Relaxed structures: CuAs2

In CuAs2, every Cu atom was replaced by Co, Ni or Ag. Each began in the structure of CuAs2, and the atoms and the lattice relaxed within its symmetry.

CoAs2 (Pnnm), unstable to distortion according to a learned potential, relaxed in PBE (GPAW):
{"group": "Pnnm", "cell": {"a": 5.116, "b": 5.906, "c": 3.122}, "sites": [["As", "4g", 0.1879, 0.3639, 0], ["Co", "2a", 0, 0, 0]]}

NiAs2 (Pnnm), held on the lattice of CuAs2, relaxed in PBE (GPAW):
{"group": "Pnnm", "cell": {"a": 4.744, "b": 6.049, "c": 3.857}, "sites": [["As", "4g", 0.2131, 0.3705, 0], ["Ni", "2a", 0, 0, 0]]}
